Computed properties of YNi2Al (P63/mmc)

This crystal was derived from ScNi2Al (P63/mmc) by replacing Sc by Y.

We optimised the atoms and lattice with plane-wave r2SCAN in our DFT code, keeping the symmetry. For comparison we relaxed it with the hybrid HSE06 (our DFT code) and PBEsol (our DFT code).

Computing times, on virtual CPUs of a shared AMD EPYC server
Method | k-points | One run
r2SCAN (our DFT code) | 10×10×4 | 39 s on 1 CPU
PBEsol (our DFT code) | 10×10×4 | 34 s on 1 CPU
LAK (VASP) | 10×10×4 | not given
MS-B86bl (VASP) | 10×10×4 | not given
HSE06 (our DFT code) | 8×8×3 | 42 s on 4 CPUs
HSEsol (our DFT code) | 8×8×3 | 45 s on 4 CPUs
One run is the wall time to compute the 8-atom cell from scratch, at fixed geometry with those k-points, plus any analysis of its bands, orbitals and charges, which differs between methods.

The properties listed below are for a state with no moment on Ni. The resistivity is only the part that phonons cause in a perfect, ordered crystal, by the Boltzmann equation with harmonic phonons and no thermal expansion. In tests, half of 74 compounds measured 1.1 to 2 times r2SCAN's value, or 1.2 to 2.1 times PBEsol's, in part from their defects. A quarter measured more, carbides often several times as much, and a few about a third less than was computed. The mean over directions is the inverse of the mean conductivity, and is near a polycrystal's value. HSE06 tends to make a metal's bands too wide and its moments too large, so a GGA is often nearer to measurement.

The crystal is hexagonal (P63/mmc). Its primitive cell in POSCAR format:
YNi2Al
1.0
4.1207 0 0
-2.0604 3.5687 0
0 0 8.9857
Al Y Ni
2 2 4
Direct
0 0 0
0 0 0.5
0.3333 0.6667 0.25
0.6667 0.3333 0.75
0.3333 0.6667 0.5572
0.6667 0.3333 0.4428
0.6667 0.3333 0.0572
0.3333 0.6667 0.9428

Property | Method and value
Formation energy (eV/atom) | r2SCAN gives −0.569, HSE06 gives −0.607, PBEsol gives −0.571
Volume per atom (Å³) | r2SCAN gives 16.52, HSE06 gives 16.43, PBEsol gives 16.10
Resistivity from phonons at 300 K (mean over directions), in μΩ cm | r2SCAN gives 14.1, PBEsol gives 13.7
Bulk modulus (GPa) | PBEsol gives 99

It has no band gap in r2SCAN. It has none in HSE06 or HSEsol either.

At 0 K, r2SCAN finds no imaginary vibration in a supercell of 256 atoms.